Relaxed structures from a DFT study of SiGe (F-43m) with In on 1.56% of the Si sites (3.7×10²⁰ cm⁻³); ordered alloy, periodic array of neutral dopants, at the undoped r2SCAN lattice

They can include metastable forms, forms that only their symmetry keeps from distorting, and reference structures, such as a clean host or a free molecule. Many lattices were held, and may come from another functional.

A doped cell (64 Ge, 1 In and 63 Si atoms), relaxed in r2SCAN on the undoped crystal's lattice:
128
Lattice="0 11.0936 11.0936 11.0936 0 11.0936 11.0936 11.0936 0" pbc="T T T"
Ge -0.001 0.001 0.001
Ge 2.773 2.773 0
Ge 5.547 5.547 -0.001
Ge 8.321 8.32 0
Si 1.385 1.39 1.39
Si 4.16 4.161 1.386
Si 6.933 6.934 1.386
Si 9.704 9.709 1.39
Ge 2.773 0 2.773
Ge 5.546 2.773 2.773
Ge 2.772 5.547 2.773
Ge 8.321 5.547 2.773
Ge 5.547 8.321 2.773
Ge 11.094 8.32 2.773
Si 4.16 1.386 4.161
Si 1.385 4.16 4.16
Si 6.933 4.16 4.16
Si 4.16 6.934 4.159
Si 9.707 6.934 4.161
Si 6.934 9.708 4.16
Si 12.48 9.707 4.158
Si 9.728 12.459 4.175
Ge 5.547 -0.001 5.547
Ge 2.772 2.773 5.547
Ge 8.321 2.773 5.547
Ge 5.546 5.547 5.547
Ge 11.095 5.547 5.547
Ge 2.773 8.32 5.548
Ge 8.32 8.321 5.547
Ge 13.852 8.335 5.544
Ge 11.109 11.078 5.544
Ge 8.404 13.783 5.631
Si 6.933 1.386 6.934
Si 4.16 4.159 6.934
Si 9.707 4.161 6.934
Si 1.385 6.93 6.93
Si 6.934 6.934 6.934
Si 12.482 6.934 6.934
Si 4.163 9.709 6.93
Si 9.708 9.708 6.934
Si 15.253 9.706 6.934
Si 12.479 12.48 6.934
Si 6.949 12.459 6.954
Si 9.728 15.238 6.954
Ge 8.321 0 8.32
Ge 5.547 2.773 8.321
Ge 11.094 2.773 8.32
Ge 2.773 5.548 8.32
Ge 8.32 5.547 8.321
Ge 13.852 5.544 8.335
Ge -0.001 8.319 8.319
Ge 5.546 8.32 8.32
Ge 11.093 8.32 8.32
Ge 16.644 8.335 8.335
Ge 2.775 11.095 8.319
Ge 8.317 11.078 8.335
Ge 13.867 11.094 8.32
Ge 11.109 13.87 8.335
Si 9.704 1.39 9.709
Si 6.934 4.16 9.708
Si 12.48 4.158 9.707
Si 4.163 6.93 9.709
Si 9.708 6.934 9.708
Si 15.253 6.934 9.706
Si 1.387 9.707 9.707
Si 6.931 9.707 9.707
Si 12.48 9.707 9.707
Si 18.03 9.707 9.707
Si 4.163 12.483 9.705
Si 9.708 12.48 9.706
Si 15.253 12.48 9.708
Si 6.934 15.254 9.705
Si 12.48 15.256 9.707
Si 9.704 18.024 9.705
Ge 11.109 5.544 11.078
Ge 2.775 8.319 11.095
Ge 8.317 8.335 11.078
Ge 13.867 8.32 11.094
Ge 5.546 11.093 11.093
Ge 11.093 11.094 11.094
Ge 16.644 11.078 11.078
Ge 8.32 13.867 11.092
Ge 13.852 13.87 11.078
Ge 19.41 13.87 11.101
Ge 11.094 16.641 11.093
Ge 16.644 16.637 11.101
Si 9.728 4.175 12.459
Si 12.479 6.934 12.48
Si 6.949 6.954 12.459
Si 4.163 9.705 12.483
Si 9.708 9.706 12.48
Si 15.253 9.708 12.48
Si 6.934 12.48 12.48
Si 12.482 12.48 12.48
Si 18.012 12.459 12.459
Si 15.233 15.238 12.459
Si 9.707 15.253 12.48
Si 12.482 18.024 12.483
Ge 8.404 5.631 13.783
Ge 16.556 13.783 13.783
Ge 11.109 8.335 13.87
Ge 8.32 11.092 13.867
Ge 13.852 11.078 13.87
Ge 19.41 11.101 13.87
Ge 11.095 13.867 13.867
Ge 22.18 13.87 13.87
Ge 13.874 16.637 13.87
Ge 16.644 19.407 13.87
Si 9.728 6.954 15.238
Si 15.233 12.459 15.238
Si 6.934 9.705 15.254
Si 12.48 9.707 15.256
Si 9.707 12.48 15.253
Si 12.482 15.254 15.254
In 18.027 15.254 15.254
Si 15.233 18.048 15.269
Ge 11.094 11.093 16.641
Ge 16.644 11.101 16.637
Ge 13.874 13.87 16.637
Ge 22.18 16.637 16.637
Ge 19.41 19.407 16.637
Ge 16.556 16.725 16.725
Si 9.704 9.705 18.024
Si 12.482 12.483 18.024
Si 15.233 15.269 18.048
Si 18.012 18.048 18.048
Ge 16.644 13.87 19.407
Ge 19.41 16.637 19.407
